Relaxed structures: Ge3Si

One point defect at a time was put into Ge3Si: Si vacancy (next to 4 Ge); Ge vacancy (site 6 of 6); Si interstitial. The perfect cell has 32 atoms. Its lattice was held, and the atoms relaxed.

Ge3Si (P-1), relaxed in PBE (GPAW):
{"group": "P-1", "cell": {"a": 4.024, "b": 6.962, "c": 13.329, "alpha": 94.96, "beta": 98.68, "gamma": 90.0}, "sites": [["Ge", "2i", 0.0473, 0.0158, 0.0943], ["Ge", "2i", 0.0769, 0.3648, 0.1538], ["Ge", "2i", 0.172, 0.3891, 0.3441], ["Ge", "2i", 0.2057, 0.7352, 0.4116], ["Ge", "2i", 0.3272, 0.1076, 0.6542], ["Ge", "2i", 0.4219, 0.1465, 0.8441], ["Si", "2i", 0.2984, 0.7661, 0.5967], ["Si", "2i", 0.4547, 0.4851, 0.9093]]}

A neutral Si vacancy (next to 4 Ge) in Ge3Si (P-1), 32-atom cell, relaxed in PBE (GPAW):
31
Lattice="-0.6111 4.024 6.9352 0.6111 4.024 -6.9352 -13.1767 -2.012 -0.0033" pbc="T T T"
Ge -5.019 4.032 -5.117
Ge -10.722 2.011 -4.368
Ge -8.191 2.009 -4.14
Si -0.906 2.014 -3.565
Si -11.711 4.019 -3.372
Ge -4.398 4.037 -2.705
Ge -1.878 4.013 -2.529
Ge -7.147 2.022 -1.786
Si -5.23 6.041 -1.601
Ge -10.985 0.031 -1.025
Ge -10.997 3.991 -1.034
Ge -8.472 0.084 -0.773
Ge -8.476 3.947 -0.769
Ge -1.191 0.007 -0.111
Ge -1.259 4.018 -0.116
Ge -11.955 2.008 0.109
Ge -11.852 6.035 0.116
Ge -4.744 2.002 0.598
Ge -4.64 6.036 0.758
Ge -2.224 2.001 0.973
Ge -2.144 6.046 1.01
Si -8.042 -0.016 1.617
Si -8.03 4.037 1.62
Ge -5.61 4.007 1.829
Ge -11.382 2.011 2.532
Ge -8.878 2.011 2.705
Si -1.549 2.006 3.345
Si -12.306 4.026 3.577
Ge -4.996 4.034 4.255
Ge -2.467 4.029 4.414
Ge -8.253 2.015 5.124

A neutral Ge vacancy (site 6 of 6) in Ge3Si (P-1), 32-atom cell, relaxed in PBE (GPAW):
31
Lattice="-0.6111 4.024 6.9352 0.6111 4.024 -6.9352 -13.1767 -2.012 -0.0033" pbc="T T T"
Ge -4.974 4.034 -5.104
Ge -10.788 2.02 -4.427
Ge -8.297 2.021 -4.242
Si -0.89 2.006 -3.57
Si -11.615 4.02 -3.294
Ge -4.317 4.027 -2.694
Ge -1.806 4.027 -2.531
Ge -7.721 2.123 -1.791
Si -5.252 2.037 -1.612
Si -5.265 6.012 -1.623
Ge -11.07 -0.001 -1.004
Ge -10.624 4.025 -1.002
Ge -8.596 0.006 -0.755
Ge -1.188 -0.034 -0.132
Ge -1.185 4.05 -0.126
Ge -11.861 2.087 0.065
Ge -11.857 5.957 0.068
Ge -4.581 2.014 0.739
Ge -4.641 6.036 0.734
Ge -2.051 2.007 1.021
Ge -2.146 6.031 1.011
Si -8.019 0.001 1.606
Si -8.058 4.018 1.623
Ge -5.624 4.015 1.81
Ge -11.409 1.999 2.506
Ge -8.925 1.998 2.682
Si -1.452 2.019 3.402
Si -12.295 4.022 3.568
Ge -4.983 4.024 4.24
Ge -2.449 4.021 4.403
Ge -8.333 1.93 5.123

A neutral Si interstitial in Ge3Si (P-1), 32-atom cell, relaxed in PBE (GPAW):
33
Lattice="-0.6111 4.024 6.9352 0.6111 4.024 -6.9352 -13.1767 -2.012 -0.0033" pbc="T T T"
Ge -5.007 4.087 -5.077
Ge -10.714 2.05 -4.395
Ge -8.263 2.131 -4.097
Si -0.84 2.109 -3.569
Si -11.612 4.041 -3.346
Ge -4.295 4.029 -2.694
Ge -1.783 4.105 -2.527
Si -5.27 2.036 -1.68
Ge -7.681 2.235 -1.667
Si -5.257 6.042 -1.623
Ge -11.041 0.067 -0.989
Ge -11.089 4.082 -0.975
Ge -8.571 0.117 -0.708
Ge -8.677 4.144 -0.487
Ge -1.202 0.081 -0.071
Ge -1.244 4.068 -0.102
Ge -11.969 2.065 0.142
Ge -11.938 6.105 0.137
Ge -4.581 1.96 0.65
Ge -4.567 6.182 0.713
Ge -2.102 6.103 1.019
Ge -2.119 2.068 1.059
Ge -5.565 4.078 1.578
Si -8.035 0.061 1.659
Si -7.987 4.102 1.885
Ge -11.379 2.059 2.556
Ge -8.901 2.036 2.787
Si -1.383 2.085 3.402
Ge -4.226 2.896 3.526
Si -12.271 4.089 3.59
Si -6.41 4.123 4.061
Ge -2.274 4.128 4.439
Ge -8.308 2.04 5.213
